Crystal record: Ba3SrSn2Te6 (P1)

Ba3SrSn2Te6 was derived from Ba2SnTe3 (C2/c) by replacing 25% of the Ba by Sr in an ordered pattern.

Method
VASP relaxed the cell in HSE06, with PBE PAW potentials (Sr_sv, Sn_d, Te_GW, Ba_sv_GW), a 520 eV cutoff, Gaussian smearing of 0.02 eV, 25% exact exchange screened at 0.2 1/Å, and energies, forces and stresses corrected to twice the k-points along each axis by r2SCAN's change. A copy was also relaxed with r2SCAN (VASP).

Computing times, on virtual CPUs of a shared Intel Xeon server
Method | k-points | One run
HSE06 (VASP) | 3×3×2 | 13 min on 16 CPUs
r2SCAN (VASP) | 4×4×3 | 4 min on 12 CPUs
Hartree-Fock (VASP) | 2×2×2 | 7.9 min on 12 CPUs
One run is the wall time to compute the 12-atom cell from scratch, at fixed geometry with those k-points, plus any analysis of its bands, orbitals and charges, which differs between methods. Semilocal runs correct the energies, forces and stresses of HSE06 (VASP) for a coarse k-mesh, and a single run's time leaves them out.

Spin-orbit coupling is left out of the properties listed below, though the crystal holds Te. The HSE06 k-mesh is coarse, which can put its gap about 0.05 eV off.

Structure
The crystal is triclinic (P1). Its primitive cell in fractional coordinates:
a, b, c = 8.317, 8.397, 9.659 Å; α, β, γ = 106.67°, 106.71°, 48.65°
Sn 0.5105 0.4587 0.2392
Sn 0.4911 0.5453 0.7605
Te 0.9607 0.0461 0.2506
Te 0.0465 0.9624 0.7537
Te 0.6575 0.6596 0.5876
Te 0.3368 0.3344 0.4005
Te 0.3414 0.3348 0.9347
Te 0.6512 0.6565 0.071
Sr 0.1637 0.1664 0.0812
Ba 0.8362 0.8318 0.9207
Ba 0.8314 0.8324 0.4133
Ba 0.1729 0.1714 0.5869

Properties
Band gap (eV): HSE06 gives 2.16, r2SCAN gives 1.93
Formation energy (eV/atom): HSE06 gives −1.400, r2SCAN gives −1.445
Volume per atom (Å³): HSE06 gives 40.06, r2SCAN gives 40.55

In HSE06 the gap is nearly direct. Hartree-Fock typically makes a semiconductor's gap 5.9 eV too wide. Hartree-Fock in the program VASP disagrees on the band gap, giving 6.95 eV.

Stability
At 0 K, the machine-learned potential PET-MAD-S 1.6 finds no imaginary vibration in a supercell of 48 atoms.